Relaxed structures: Sr2NiTeO6

In Sr2NiTeO6, one Sr atom in 10 was replaced by K, Ca or La. All runs used one cell of 50 atoms, in which the atoms and the lattice relaxed.

Sr2NiTeO6 (I4/m), spin-polarized, not the ground state, relaxed in r2SCAN:
{"group": "I4/m", "cell": {"a": 5.549, "c": 8.033}, "sites": [["Ni", "2a", 0, 0, 0], ["O", "4e", 0, 0, 0.2599], ["O", "8h", 0.1997, 0.7168, 0.5], ["Sr", "4d", 0, 0.5, 0.25], ["Te", "2b", 0, 0, 0.5]]}

K substituting for Sr in Sr2NiTeO6 (I4/m), 1 in 10, spin-polarized, not the ground state, relaxed in r2SCAN:
{"group": "I-4", "cell": {"a": 12.419, "c": 7.978}, "sites": [["K", "2b", 0, 0, 0.5], ["Ni", "2c", 0, 0.5, 0.25], ["Ni", "8g", 0.0995, 0.8016, 0.7482], ["O", "4f", 0, 0.5, 0.5086], ["O", "8g", 0.0263, 0.6524, 0.7485], ["O", "8g", 0.0498, 0.1316, 0.7612], ["O", "8g", 0.052, 0.175, 0.2458], ["O", "8g", 0.0747, 0.6464, 0.249], ["O", "8g", 0.1011, 0.7961, 0.0071], ["O", "8g", 0.1029, 0.7955, 0.4903], ["O", "8g", 0.228, 0.2534, 0.7511], ["Sr", "2a", 0, 0, 0], ["Sr", "8g", 0.0997, 0.2996, 0.9981], ["Sr", "8g", 0.1001, 0.2982, 0.5], ["Te", "2d", 0, 0.5, 0.75], ["Te", "8g", 0.1006, 0.7996, 0.2494]]}

K substituting for Sr in Sr2NiTeO6 (I4/m), 1 in 10, spin-polarized, not the ground state, relaxed in PBE:
{"group": "I-4", "cell": {"a": 12.504, "c": 8.152}, "sites": [["K", "2b", 0, 0, 0.5], ["Ni", "2c", 0, 0.5, 0.25], ["Ni", "8g", 0.0996, 0.8015, 0.748], ["O", "4f", 0, 0.5, 0.5091], ["O", "8g", 0.0203, 0.6551, 0.7481], ["O", "8g", 0.0471, 0.1263, 0.763], ["O", "8g", 0.0546, 0.1801, 0.2465], ["O", "8g", 0.0804, 0.6434, 0.2494], ["O", "8g", 0.1012, 0.7948, 0.0079], ["O", "8g", 0.1039, 0.7945, 0.49], ["O", "8g", 0.2224, 0.2565, 0.7509], ["Sr", "2a", 0, 0, 0], ["Sr", "8g", 0.0996, 0.2993, 0.9978], ["Sr", "8g", 0.1003, 0.2984, 0.4997], ["Te", "2d", 0, 0.5, 0.75], ["Te", "8g", 0.1008, 0.7995, 0.2496]]}

Ca substituting for Sr in Sr2NiTeO6 (I4/m), 1 in 10, spin-polarized, not the ground state, relaxed in r2SCAN:
{"group": "I-4", "cell": {"a": 12.383, "c": 8.022}, "sites": [["Ca", "2b", 0, 0, 0.5], ["Ni", "2c", 0, 0.5, 0.25], ["Ni", "8g", 0.0996, 0.8008, 0.749], ["O", "4f", 0, 0.5, 0.5097], ["O", "8g", 0.0227, 0.6537, 0.7528], ["O", "8g", 0.0448, 0.118, 0.7358], ["O", "8g", 0.0549, 0.1786, 0.2527], ["O", "8g", 0.0763, 0.6474, 0.2445], ["O", "8g", 0.0989, 0.8066, 0.0107], ["O", "8g", 0.0993, 0.7961, 0.4912], ["O", "8g", 0.2214, 0.2525, 0.7508], ["Sr", "2a", 0, 0, 0], ["Sr", "8g", 0.1003, 0.3013, 0.0033], ["Sr", "8g", 0.1005, 0.2996, 0.5018], ["Te", "2d", 0, 0.5, 0.75], ["Te", "8g", 0.0987, 0.8012, 0.2515]]}

Ca substituting for Sr in Sr2NiTeO6 (I4/m), 1 in 10, spin-polarized, not the ground state, relaxed in PBE:
{"group": "I-4", "cell": {"a": 12.496, "c": 8.151}, "sites": [["Ca", "2b", 0, 0, 0.5], ["Ni", "2c", 0, 0.5, 0.25], ["Ni", "8g", 0.0997, 0.8011, 0.7476], ["O", "4f", 0, 0.5, 0.5094], ["O", "8g", 0.0192, 0.6557, 0.7555], ["O", "8g", 0.0432, 0.1152, 0.7291], ["O", "8g", 0.0567, 0.1818, 0.2563], ["O", "8g", 0.0796, 0.6456, 0.2381], ["O", "8g", 0.098, 0.8113, 0.0106], ["O", "8g", 0.1006, 0.7902, 0.491], ["O", "8g", 0.2179, 0.2544, 0.7525], ["Sr", "2a", 0, 0, 0], ["Sr", "8g", 0.0997, 0.3015, 0.006], ["Sr", "8g", 0.1001, 0.2992, 0.5049], ["Te", "2d", 0, 0.5, 0.75], ["Te", "8g", 0.099, 0.801, 0.2514]]}

La substituting for Sr in Sr2NiTeO6 (I4/m), 1 in 10, spin-polarized, not the ground state, relaxed in r2SCAN:
{"group": "I-4", "cell": {"a": 12.448, "c": 8.05}, "sites": [["La", "2b", 0, 0, 0.5], ["Ni", "2c", 0, 0.5, 0.25], ["Ni", "8g", 0.1008, 0.7991, 0.7511], ["O", "4f", 0, 0.5, 0.5094], ["O", "8g", 0.0234, 0.6535, 0.7506], ["O", "8g", 0.0446, 0.1201, 0.7437], ["O", "8g", 0.0536, 0.1755, 0.2529], ["O", "8g", 0.0762, 0.6473, 0.2523], ["O", "8g", 0.0976, 0.8047, 0.4917], ["O", "8g", 0.0994, 0.8025, 0.0106], ["O", "8g", 0.2216, 0.2528, 0.7485], ["Sr", "2a", 0, 0, 0], ["Sr", "8g", 0.0995, 0.3019, 0.4999], ["Sr", "8g", 0.0997, 0.3002, 0.0003], ["Te", "2d", 0, 0.5, 0.75], ["Te", "8g", 0.0996, 0.8, 0.2503]]}

La substituting for Sr in Sr2NiTeO6 (I4/m), 1 in 10, spin-polarized, not the ground state, relaxed in PBE:
{"group": "I-4", "cell": {"a": 12.539, "c": 8.191}, "sites": [["La", "2c", 0, 0.5, 0.25], ["Ni", "2a", 0, 0, 0], ["Ni", "8g", 0.101, 0.2992, 0.5009], ["O", "4e", 0, 0, 0.2596], ["O", "8g", 0.0199, 0.1557, 0.5001], ["O", "8g", 0.0424, 0.6161, 0.4944], ["O", "8g", 0.0558, 0.6801, 0.0015], ["O", "8g", 0.0804, 0.1453, 0.0043], ["O", "8g", 0.0966, 0.3069, 0.2417], ["O", "8g", 0.0995, 0.302, 0.7611], ["O", "8g", 0.2175, 0.7548, 0.4976], ["Sr", "2d", 0, 0.5, 0.75], ["Sr", "8g", 0.0991, 0.802, 0.2493], ["Sr", "8g", 0.0994, 0.7998, 0.7494], ["Te", "2b", 0, 0, 0.5], ["Te", "8g", 0.0996, 0.3001, 0.0005]]}
